Tetragonal BiInOS2 from first principles

This crystal was built from BiSbOS2 (P4/nmm) by replacing Sb by In.

The geometry is from r2SCAN+D3(BJ) (VASP, 520 eV cutoff) under symmetry constraints. Single-point runs followed with the hybrid HSE06+D3(BJ) (VASP).

Computing times, on virtual CPUs of a shared Intel Xeon server
Method | k-points | One run
r2SCAN+D3(BJ) (VASP) | 6×6×2 | not given
r2SCAN+D3(BJ) (GPAW) | 6×6×2 | 13 min on 8 CPUs
r2SCAN+rVV10 (VASP) | 6×6×2 | not given
HSE06+D3(BJ) (VASP) | 3×3×1 | not given
One run is the wall time to compute the 10-atom cell from scratch, at fixed geometry with those k-points, plus any analysis of its bands, orbitals and charges, which differs between methods.

Spin-orbit coupling is left out of the properties listed below, though the crystal holds Bi. The formation energy's elemental references include the S8 molecule.

Band gap (eV): r2SCAN+D3(BJ) gives 1.21, HSE06+D3(BJ) gives 1.75
Formation energy (eV/atom): r2SCAN+D3(BJ) gives −0.979
Volume per atom (Å³): r2SCAN+D3(BJ) gives 19.65
Harmonic-mean electron mass (m_e): r2SCAN+D3(BJ) gives 0.359

In r2SCAN+D3(BJ) the gap is indirect; the valence edge is mainly S p, O p and Bi s; the conduction edge is mainly In s and S p. Local-orbital LDA in the program SIESTA disagrees on the band gap, giving 0.63 eV. The hybrid ωB97X in the program VASP has no result, as it failed a test of convergence.

At 0 K, rev-vdW-DF2 in the program VASP finds a vibration that is very soft or unstable.

The crystal is tetragonal (P4/nmm). Its primitive cell in JSON:
{"lattice_angstrom": [[3.917, 0.0, 0.0], [0.0, 3.917, 0.0], [0.0, 0.0, 12.8078]], "species": ["O", "O", "S", "S", "S", "S", "In", "In", "Bi", "Bi"], "fractional": [[0.0, 0.0, 0.0], [0.5, 0.5, 0.0], [0.5, 0.0, 0.4138], [0.0, 0.5, 0.5862], [0.5, 0.0, 0.7954], [0.0, 0.5, 0.2046], [0.5, 0.0, 0.6104], [0.0, 0.5, 0.3896], [0.5, 0.0, 0.0987], [0.0, 0.5, 0.9013]]}